Computed properties of W3Cr5 (P4/mmm)

This crystal was derived from V3Cr5 (P4/mmm) by replacing V by W.

The geometry is from r2SCAN (our DFT code, 500 eV cutoff) under symmetry constraints. Values from the hybrid HSE06 (our DFT code) and PBEsol (our DFT code) follow a separate relaxation.

Computing times, on virtual CPUs of a shared AMD EPYC server
Method | k-points | One run
r2SCAN (our DFT code) | 12×12×3 | 45 s on 1 CPU
r2SCAN (VASP) | 12×12×3 | not given
PBEsol (our DFT code) | 12×12×3 | 31 s on 1 CPU
mBEEF (VASP) | 12×12×3 | not given
LAK (VASP) | 12×12×3 | not given
HSE06 (our DFT code) | 10×10×3 | 42 s on 4 CPUs
HISS+SOC (our DFT code) | 10×10×3 | 2.5 min on 16 CPUs
One run is the wall time to compute the 8-atom cell from scratch, at fixed geometry with those k-points, plus any analysis of its bands, orbitals and charges, which differs between methods.

The properties listed below are for a state with no moment on Cr. HSE06 tends to make a metal's bands too wide and its moments too large, so a GGA is often nearer to measurement. The density of states is a broadened average over interpolated bands, and can be 20% or more from the value at the Fermi level itself.

The crystal is tetragonal (P4/mmm). Its primitive cell in JSON:
{"lattice_angstrom": [[2.9754, 0.0, 0.0], [0.0, 2.9754, 0.0], [0.0, 0.0, 11.8671]], "species": ["W", "W", "W", "Cr", "Cr", "Cr", "Cr", "Cr"], "fractional": [[0.0, 0.0, 0.0], [0.5, 0.5, 0.3723], [0.5, 0.5, 0.6277], [0.0, 0.0, 0.5], [0.0, 0.0, 0.2442], [0.0, 0.0, 0.7558], [0.5, 0.5, 0.1279], [0.5, 0.5, 0.8721]]}

Property | r2SCAN | HSE06 | PBEsol
Formation energy (eV/atom) | 0.215 | 0.671 | 0.061
Volume per atom (Å³) | 13.13 | 13.00 | 12.93
Bulk modulus (GPa) | n/a | n/a | 295
Density of states at E_F (states/eV per atom) | 0.55 | 0.43 | 0.62
Shear modulus (GPa) | n/a | n/a | 125
Debye temperature from elasticity (K) | n/a | n/a | 439

It has no band gap in r2SCAN, and the states at the Fermi level are mainly Cr d. It has none in HSE06 or HISS+SOC either.

At 0 K, r2SCAN finds no imaginary vibration at the zone centre. In r2SCAN it is unstable against its elements.